Monoclinic Nb2SnTe6 from first principles

This crystal was built from Nb2MoTe6 (C2/m) by replacing Mo by Sn.

VASP relaxed the cell in r2SCAN+D3(BJ), with PBE PAW potentials (Nb_sv, Sn_d, Te), a 450 eV cutoff, Gaussian smearing of 0.1 eV.

Computing times, on virtual CPUs of a shared AMD EPYC server
Method | k-points | One run
r2SCAN+D3(BJ) (VASP) | 9×4×9 | 3.1 min on 8 CPUs
TM (VASP) | 9×4×9 | 34 min on 4 CPUs
One run is the wall time to compute the 9-atom cell from scratch, at fixed geometry with those k-points, plus any analysis of its bands, orbitals and charges, which differs between methods.

In a related crystal, the density of states at E_F still moved on a denser k-mesh. The density of states is a broadened average over interpolated bands, and can be 20% or more from the value at the Fermi level itself.

data_Nb2SnTe6
_symmetry_space_group_name_H-M 'C2/m'
_symmetry_Int_Tables_number 12
_cell_length_a 17.189
_cell_length_b 3.68
_cell_length_c 8.582
_cell_angle_alpha 90
_cell_angle_beta 117.65
_cell_angle_gamma 90
loop_
_atom_site_label
_atom_site_fract_x
_atom_site_fract_y
_atom_site_fract_z
Nb1 0.625 0 0.2566
Sn1 0 0 0
Te1 0.1894 0 0.092
Te2 0.1788 0 0.5388
Te3 0.4718 0 0.3189

Method | Formation energy (eV/atom) | Volume per atom (Å³) | Density of states at E_F (states/eV per atom)
r2SCAN+D3(BJ) | −0.257 | 26.71 | 0.48

It has no band gap in r2SCAN+D3(BJ), and the states at the Fermi level are mainly Te p and Nb d.